Relaxed structures: Ti3Ta2Al11

In Ti3Ta2Al11, every Ta atom was replaced by Nb or W. Each began in the structure of Ti3Ta2Al11, and the atoms and the lattice relaxed within its symmetry.

Ti3Ta2Al11 (P4mm), relaxed in PBE (CP2K):
{"group": "P4mm", "cell": {"a": 3.918, "c": 16.646}, "sites": [["Al", "1a", 0, 0, 0.3746], ["Al", "1a", 0, 0, 0.622], ["Al", "1b", 0.5, 0.5, 0.8755], ["Al", "2c", 0, 0.5, 0.0023], ["Al", "2c", 0, 0.5, 0.2515], ["Al", "2c", 0, 0.5, 0.4989], ["Al", "2c", 0, 0.5, 0.7471], ["Ta", "1a", 0, 0, 0.124], ["Ta", "1a", 0, 0, 0.8766], ["Ti", "1b", 0.5, 0.5, 0.1308], ["Ti", "1b", 0.5, 0.5, 0.3785], ["Ti", "1b", 0.5, 0.5, 0.6183]]}

Ti3Nb2Al11 (P4mm), relaxed in PBE (CP2K):
{"group": "P4mm", "cell": {"a": 3.913, "c": 16.708}, "sites": [["Al", "1a", 0, 0, 0.375], ["Al", "1a", 0, 0, 0.6221], ["Al", "1b", 0.5, 0.5, 0.8753], ["Al", "2c", 0, 0.5, 0.0021], ["Al", "2c", 0, 0.5, 0.2523], ["Al", "2c", 0, 0.5, 0.4989], ["Al", "2c", 0, 0.5, 0.7463], ["Nb", "1a", 0, 0, 0.124], ["Nb", "1a", 0, 0, 0.8767], ["Ti", "1b", 0.5, 0.5, 0.1308], ["Ti", "1b", 0.5, 0.5, 0.3789], ["Ti", "1b", 0.5, 0.5, 0.6179]]}

Ti3W2Al11 (P4mm), relaxed in PBE (CP2K):
{"group": "P4mm", "cell": {"a": 3.869, "c": 16.586}, "sites": [["Al", "1a", 0, 0, 0.3744], ["Al", "1a", 0, 0, 0.6227], ["Al", "1b", 0.5, 0.5, 0.8786], ["Al", "2c", 0, 0.5, 0.0016], ["Al", "2c", 0, 0.5, 0.25], ["Al", "2c", 0, 0.5, 0.4994], ["Al", "2c", 0, 0.5, 0.7492], ["Ti", "1b", 0.5, 0.5, 0.1252], ["Ti", "1b", 0.5, 0.5, 0.3784], ["Ti", "1b", 0.5, 0.5, 0.62], ["W", "1a", 0, 0, 0.1268], ["W", "1a", 0, 0, 0.8733]]}
